Relaxed structures: NiAs

In NiAs, every As atom was replaced by Se, Sb or Bi. Each began in the structure of NiAs, and the atoms and the lattice relaxed within its symmetry.

NiSe (P63/mmc), relaxed in r2SCAN+rVV10 (VASP):
{"group": "P6_3/mmc", "cell": {"a": 3.644, "c": 5.239}, "sites": [["Ni", "2a", 0, 0, 0], ["Se", "2c", "1/3", "2/3", 0.25]]}

NiSb (P63/mmc), relaxed in r2SCAN+rVV10 (VASP):
{"group": "P6_3/mmc", "cell": {"a": 3.917, "c": 5.109}, "sites": [["Ni", "2a", 0, 0, 0], ["Sb", "2c", "1/3", "2/3", 0.25]]}

NiSb (P63/mmc), held on the lattice of NiAs, spin-polarized, relaxed in PBEsol (VASP):
{"group": "P6_3/mmc", "cell": {"a": 3.602, "c": 4.943}, "sites": [["Ni", "2a", 0, 0, 0], ["Sb", "2c", "1/3", "2/3", 0.25]]}

NiSb (P63/mmc), held on the lattice of NiAs, spin-polarized, relaxed in PBE (GPAW):
{"group": "P6_3/mmc", "cell": {"a": 3.656, "c": 5.03}, "sites": [["Ni", "2a", 0, 0, 0], ["Sb", "2c", "1/3", "2/3", 0.25]]}

NiSb (P63/mmc), held on the lattice of NiAs, spin-polarized, relaxed in r2SCAN+rVV10 (VASP):
{"group": "P6_3/mmc", "cell": {"a": 3.594, "c": 4.994}, "sites": [["Ni", "2a", 0, 0, 0], ["Sb", "2c", "1/3", "2/3", 0.25]]}
